Relaxed structures: Co3Pt

Superlattices of Co3Pt and Ni3Pt were built with (100) interfaces. Each has n planes of Co and then n of Ni, and n was varied. Each stands free: its atoms and lattice relaxed, so the two kinds of layer share one in-plane lattice. The two pure crystals are given unstrained, in the same structure.

Co3Pt (I4/mmm), spin-polarized, relaxed in LDA (our DFT code):
{"group": "I4/mmm", "cell": {"a": 3.571, "c": 7.123}, "sites": [["Co", "2a", 0, 0, 0], ["Co", "4d", 0, 0.5, 0.25], ["Pt", "2b", 0, 0, 0.5]]}

Co3Pt (I4/mmm), spin-polarized, relaxed in r2SCAN (our DFT code):
{"group": "I4/mmm", "cell": {"a": 3.661, "c": 7.246}, "sites": [["Co", "2a", 0, 0, 0], ["Co", "4d", 0, 0.5, 0.25], ["Pt", "2b", 0, 0, 0.5]]}

Co3Ni3Pt2 (Pmmm), 1 + 1 superlattice, spin-polarized, relaxed in PBEsol (VASP):
{"group": "Pmmm", "cell": {"a": 3.589, "b": 3.643, "c": 7.148}, "sites": [["Co", "1h", 0.5, 0.5, 0.5], ["Co", "2r", 0, 0.5, 0.2523], ["Ni", "1a", 0, 0, 0], ["Ni", "2s", 0.5, 0, 0.2506], ["Pt", "1c", 0, 0, 0.5], ["Pt", "1f", 0.5, 0.5, 0]]}

Co3Ni3Pt2 (Pmmm), 1 + 1 superlattice, spin-polarized, relaxed in LDA (our DFT code):
{"group": "Pmmm", "cell": {"a": 3.558, "b": 3.599, "c": 7.09}, "sites": [["Co", "1h", 0.5, 0.5, 0.5], ["Co", "2r", 0, 0.5, 0.2521], ["Ni", "1a", 0, 0, 0], ["Ni", "2s", 0.5, 0, 0.251], ["Pt", "1c", 0, 0, 0.5], ["Pt", "1f", 0.5, 0.5, 0]]}

Co3Ni3Pt2 (Pmmm), 1 + 1 superlattice, spin-polarized, relaxed in r2SCAN (our DFT code):
{"group": "Pmmm", "cell": {"a": 3.645, "b": 3.725, "c": 7.084}, "sites": [["Co", "1h", 0.5, 0.5, 0.5], ["Co", "2r", 0, 0.5, 0.2535], ["Ni", "1a", 0, 0, 0], ["Ni", "2s", 0.5, 0, 0.2488], ["Pt", "1c", 0, 0, 0.5], ["Pt", "1f", 0.5, 0.5, 0]]}

Co3Ni3Pt2 (Pmmn), 2 + 2 superlattice, spin-polarized, relaxed in LDA (our DFT code):
{"group": "Pmmn", "origin": 2, "cell": {"a": 3.56, "b": 7.129, "c": 7.143}, "sites": [["Co", "2a", 0.25, 0.25, 0.6237], ["Co", "4e", 0.25, 0.5014, 0.3777], ["Ni", "2a", 0.25, 0.25, 0.1261], ["Ni", "4e", 0.25, 0.0006, 0.8732], ["Pt", "2b", 0.25, 0.75, 0.1259], ["Pt", "2b", 0.25, 0.75, 0.6251]]}

Co3Ni3Pt2 (Pmmn), 2 + 2 superlattice, spin-polarized, relaxed in r2SCAN (our DFT code):
{"group": "Pmmn", "origin": 2, "cell": {"a": 3.655, "b": 7.221, "c": 7.262}, "sites": [["Co", "2a", 0.25, 0.25, 0.6232], ["Co", "4e", 0.25, 0.5019, 0.3802], ["Ni", "2a", 0.25, 0.25, 0.1249], ["Ni", "4e", 0.25, 0.0018, 0.8734], ["Pt", "2b", 0.25, 0.75, 0.1248], ["Pt", "2b", 0.25, 0.75, 0.6303]]}

Ni3Pt (I4/mmm), spin-polarized, relaxed in PBEsol (VASP) (doubtful):
{"group": "I4/mmm", "cell": {"a": 3.6, "c": 7.185}, "sites": [["Ni", "2a", 0, 0, 0], ["Ni", "4d", 0, 0.5, 0.25], ["Pt", "2b", 0, 0, 0.5]]}

Ni3Pt (I4/mmm), spin-polarized, relaxed in LDA (our DFT code):
{"group": "I4/mmm", "cell": {"a": 3.563, "c": 7.125}, "sites": [["Ni", "2a", 0, 0, 0], ["Ni", "4d", 0, 0.5, 0.25], ["Pt", "2b", 0, 0, 0.5]]}

Ni3Pt (I4/mmm), spin-polarized, relaxed in r2SCAN (our DFT code):
{"group": "I4/mmm", "cell": {"a": 3.628, "c": 7.214}, "sites": [["Ni", "2a", 0, 0, 0], ["Ni", "4d", 0, 0.5, 0.25], ["Pt", "2b", 0, 0, 0.5]]}
